Relaxed structures: GeSi3O8

In GeSi3O8, one Si atom in 9 (site 1 of 2) was replaced by Fe or Ga. All runs used one cell of 36 atoms, in which the atoms and the lattice relaxed.

Fe substituting for Si (site 1 of 2) in GeSi3O8 (Immm), 1 in 9, spin-polarized, relaxed in r2SCAN (VASP):
36
Lattice="5.9933 0 0 0 0 6.0297 -2.9966 -8.232 -3.0148" pbc="T T T"
O 0 -5.474 -1.88
O 0 -8.15 -1.834
O 2.997 -5.501 -1.151
Si 0 -8.221 0
O -1.193 -6.913 0
O 1.193 -6.913 0
Si 2.997 -6.869 0
Ge 0 -5.49 0
O -1.184 -4.061 0
O 1.184 -4.061 0
Si 2.997 -4.14 0
Si 0 -2.767 0
O 1.153 -1.439 0
Fe 2.997 -1.378 0
O 4.84 -1.439 0
O 2.997 -5.501 1.151
O 2.997 -2.822 1.154
O 0 -8.15 1.834
O 0 -5.474 1.88
O 0 -2.745 1.865
O 0 -0.002 1.881
Ge 2.997 -8.214 3.015
O -1.812 -6.79 3.015
Si 0 -6.832 3.015
O 1.812 -6.79 3.015
Si 2.997 -5.485 3.015
O 1.808 -4.184 3.015
O 4.185 -4.184 3.015
Si 0 -4.118 3.015
Ge 2.997 -2.746 3.015
Si 0 -1.368 3.015
O 1.815 -1.308 3.015
O 4.178 -1.308 3.015
O 0 -0.002 4.149
O 0 -2.745 4.165
O 2.997 -2.822 4.876

Fe substituting for Si (site 1 of 2) in GeSi3O8 (Immm), 1 in 9, spin-polarized, relaxed in PBEsol (VASP):
36
Lattice="6.0063 0 0 0 0 6.041 -3.0031 -8.2581 -3.0205" pbc="T T T"
O 0 -5.492 -1.884
O 0 -8.184 -1.84
O 3.003 -5.518 -1.154
Si 0 -8.249 0
O -1.194 -6.936 0
O 1.194 -6.936 0
Si 3.003 -6.89 0
Ge 0 -5.507 0
Si 3.003 -4.152 0
O -1.187 -4.073 0
O 1.187 -4.073 0
Si 0 -2.772 0
O 1.158 -1.443 0
Fe 3.003 -1.381 0
O 4.848 -1.443 0
O 3.003 -5.518 1.154
O 3.003 -2.823 1.152
O 0 -8.184 1.84
O 0 -5.492 1.884
O 0 -2.753 1.868
O 0 -0.002 1.885
Ge 3.003 -8.243 3.02
Si 0 -6.858 3.02
O -1.816 -6.813 3.02
O 1.816 -6.813 3.02
Si 3.003 -5.503 3.02
O 1.812 -4.196 3.02
O 4.194 -4.196 3.02
Si 0 -4.13 3.02
Ge 3.003 -2.753 3.02
Si 0 -1.373 3.02
O 1.818 -1.312 3.02
O 4.188 -1.312 3.02
O 0 -2.753 4.173
O 0 -0.002 4.156
O 3.003 -2.823 4.889

Ga substituting for Si (site 1 of 2) in GeSi3O8 (Immm), 1 in 9, relaxed in r2SCAN (VASP):
36
Lattice="6.0393 0 0 0 0 6.0391 -3.0197 -8.2563 -3.0196" pbc="T T T"
O 0 -5.485 -1.886
O 0 -8.114 -1.798
O 3.02 -5.525 -1.152
O 3.02 -8.254 -1.129
Si 0 -8.22 0
O -1.212 -6.908 0
O 1.212 -6.908 0
Si 3.02 -6.887 0
Ge 0 -5.494 0
O -1.188 -4.071 0
O 1.188 -4.071 0
Si 3.02 -4.142 0
Si 0 -2.746 0
O 1.137 -1.45 0
Ga 3.02 -1.37 0
O 4.902 -1.45 0
Ge 0 -0.012 0
O 3.02 -8.254 1.129
O 3.02 -5.525 1.152
O 3.02 -2.889 1.192
O 0 -8.114 1.798
O 0 -5.485 1.886
O 0 -2.759 1.876
Si 0 -6.855 3.02
O -1.832 -6.817 3.02
O 1.832 -6.817 3.02
Si 3.02 -5.514 3.02
O 1.814 -4.222 3.02
O 4.225 -4.222 3.02
Si 0 -4.131 3.02
Ge 3.02 -2.776 3.02
Si 0 -1.372 3.02
O 1.832 -1.31 3.02
O 4.207 -1.31 3.02
O 0 -2.759 4.164
O 3.02 -2.889 4.847

Ga substituting for Si (site 1 of 2) in GeSi3O8 (Immm), 1 in 9, relaxed in PBEsol (VASP):
36
Lattice="6.0522 0 0 0 0 6.0523 -3.0261 -8.2852 -3.0262" pbc="T T T"
O 0 -5.505 -1.89
O 0 -8.145 -1.803
O 3.026 -5.543 -1.156
O 3.026 -8.282 -1.131
Si 0 -8.25 0
O -1.215 -6.932 0
O 1.215 -6.932 0
Si 3.026 -6.911 0
Ge 0 -5.513 0
Si 3.026 -4.158 0
O -1.191 -4.086 0
O 1.191 -4.086 0
Si 0 -2.756 0
O 1.142 -1.454 0
O 4.91 -1.454 0
Ga 3.026 -1.374 0
Ge 0 -0.013 0
O 3.026 -8.282 1.131
O 3.026 -5.543 1.156
O 3.026 -2.896 1.193
O 0 -8.145 1.803
O 0 -5.505 1.89
O 0 -2.769 1.879
Si 0 -6.88 3.026
O -1.835 -6.841 3.026
O 1.835 -6.841 3.026
Si 3.026 -5.533 3.026
O 1.818 -4.237 3.026
O 4.235 -4.237 3.026
Si 0 -4.144 3.026
Ge 3.026 -2.785 3.026
Si 0 -1.378 3.026
O 1.836 -1.314 3.026
O 4.216 -1.314 3.026
O 0 -2.769 4.174
O 3.026 -2.896 4.859
